Crystal record: Tl2CoAlF7 (Imma)

The starting structure is that of Na2ZnAlF7 (Imma), with Zn replaced by Co, and Na replaced by Tl.

VASP relaxed the atoms and the lattice in PBE+U, with PBE PAW potentials (F, Al, Co, Tl_d), a 520 eV cutoff, Gaussian smearing of 0.05 eV, U = 3.32 eV on Co d and 4×4×4 k-points along the computed cell's own vectors. r2SCAN was run once at that geometry, with no U, from the same starting spins. The spins are collinear and spin–orbit coupling is left out, so no moment has an orbital part. An atom's moment is the part within a sphere round it, so the atoms' moments needn't add up to the cell's. In a test, such moments on V to Ni lay typically 0.2 to 0.4 μB from measured ordered moments. In a test, a search of spin orders like the one below ended with antiparallel spins for three in four known antiferromagnets, and with parallel ones for seven in eight ferromagnets.

Computing times, on virtual CPUs of a shared Intel Xeon server
Method | k-points | Work | Runs | Total CPU time
PBE+U (VASP) | 4×4×4 | 1 cell of 22 atoms, relaxed | 5 | 5.8 h
r2SCAN (VASP) | 4×4×4 | 1 cell of 22 atoms, fixed geometry | 1 | 3.1 h
A total includes any relaxation, mostly from another method's geometry, and further runs for band edges, spin states, other properties or references, whose cells and meshes can differ.

The PBE+U formation energy is against the pure elements, each relaxed by the same method but with no U on Co. It includes the fitted corrections of Wang et al. (2021) that the Materials Project uses: −0.462 eV for each F and −1.638 eV for each Co. In a test on known compounds, such values lay typically 0.05 eV per atom from measured enthalpies, and over 0.18 in one case of ten. It doesn't show whether the crystal is stable against other compounds.

Property | Method and value
Net spin moment of the 22-atom cell | PBE+U gives 0.00 μB, r2SCAN gives 0.00 μB
Formation energy | PBE+U gives −2.801 eV/atom
Volume | PBE+U gives 15.31 Å³ per atom

In PBE+U the state given has antiparallel spins that cancel, and a gap at the computed k-points. Its spins started with sizes of 4 μB on Co. The crystal was first relaxed from a start with parallel spins, and one other pattern of signs was then tried at that geometry. That lay 5 meV per atom of Co below the first state, so it was relaxed in its turn and is the one given. The first had parallel spins, with a net moment of 6.00 μB for this cell. So small a difference leaves the true order open. The relaxation kept the symmetry of the atoms and their starting spins. Any distortions of under 0.02 Å were then averaged out.

The crystal is orthorhombic (Imma). Its 22-atom cell in fractional coordinates:
a, b, c = 7.737, 7.737, 7.737 Å; α, β, γ = 120.29°, 93.93°, 115.28°
F 0.9646 0.4036 0.2166
F 0.6117 0.6912 0.9205
F 0.313 0.252 0.7166
F 0.7293 0.3088 0.4205
F 0.687 0.748 0.2834
F 0.2707 0.6912 0.5795
F 0.9646 0.748 0.5609
F 0.0926 0.8426 0.25
F 0.9074 0.1574 0.75
F 0.0354 0.5964 0.7834
F 0.687 0.4036 0.9391
F 0.0354 0.252 0.4391
F 0.313 0.5964 0.0609
F 0.3883 0.3088 0.0795
Al 0.5 0.5 0
Al 0 0.5 0.5
Co 0 0 0.5
Co 0 0.5 0
Tl 0 0 0
Tl 0.5 0.5 0.5
Tl 0.5 0 0
Tl 0.5 0 0.5

Spin moments in μB, in the same order of atoms:
PBE+U: −0.02 0.00 0.02 0.00 0.02 0.00 0.02 0.00 0.00 −0.02 −0.02 0.02 −0.02 0.00 0.00 0.00 2.81 −2.81 0.00 0.00 0.00 0.00
r2SCAN: −0.02 0.00 0.02 0.00 0.02 0.00 0.02 0.00 0.00 −0.02 −0.02 0.02 −0.02 0.00 0.00 0.00 2.78 −2.78 0.00 0.00 0.00 0.00